Computed properties of Pd5In2Cu (I4/mmm)

Pd5In2Cu was built from Pd5Au2Cu (I4/mmm) by replacing Au by In.

Structure relaxed by r2SCAN in a DFT program. Relaxed separately: the hybrid HSE06 and PBEsol.

Computing times, on virtual CPUs of a shared AMD EPYC server
Method | k-points | One run
r2SCAN | 10×10×10 | 86 s on 1 CPU
PBEsol | 10×10×10 | 61 s on 1 CPU
r2SCAN+SOC | 10×10×10 | 87 s on 2 CPUs
HSE06 | 8×8×8 | 34 s on 12 CPUs
HSE12 | 8×8×8 | 40 s on 12 CPUs
One run is the wall time to compute the 8-atom cell from scratch, at fixed geometry with those k-points, plus any analysis of its bands, orbitals and charges, which differs between methods.

The resistivity is only the part that phonons cause in a perfect, ordered crystal, by the Boltzmann equation with harmonic phonons and no thermal expansion. In tests, half of 74 compounds measured 1.1 to 2 times r2SCAN's value, or 1.2 to 2.1 times PBEsol's, in part from their defects. A quarter measured more, carbides often several times as much, and a few about a third less than was computed. The mean over directions is the inverse of the mean conductivity, and is near a polycrystal's value. HSE06 tends to make a metal's bands too wide and its moments too large, so a GGA is often nearer to measurement.

The crystal is tetragonal (I4/mmm). Its primitive cell in JSON:
{"lattice_angstrom": [[-2.8681, 2.8681, 3.8038], [2.8681, -2.8681, 3.8038], [2.8681, 2.8681, -3.8038]], "species": ["Cu", "Pd", "Pd", "Pd", "Pd", "Pd", "In", "In"], "fractional": [[0.5, 0.5, 0.0], [0.0, 0.0, 0.0], [0.5, 0.5, 0.5], [0.5, 0.0, 0.0], [0.0, 0.0, 0.5], [0.0, 0.5, 0.0], [0.5, 0.0, 0.5], [0.0, 0.5, 0.5]]}

Formation energy (eV/atom): r2SCAN gives −0.459, HSE06 gives −0.601, PBEsol gives −0.429
Volume per atom (Å³): r2SCAN gives 15.65, HSE06 gives 15.75, PBEsol gives 15.33
Resistivity from phonons at 300 K (mean over directions), in μΩ cm: r2SCAN gives 9.21, PBEsol gives 9.61
Bulk modulus (GPa): PBEsol gives 167

It has no band gap in r2SCAN. It has none in HSE06 or HSE12 either.

At 0 K, r2SCAN finds no imaginary vibration in a supercell of 64 atoms.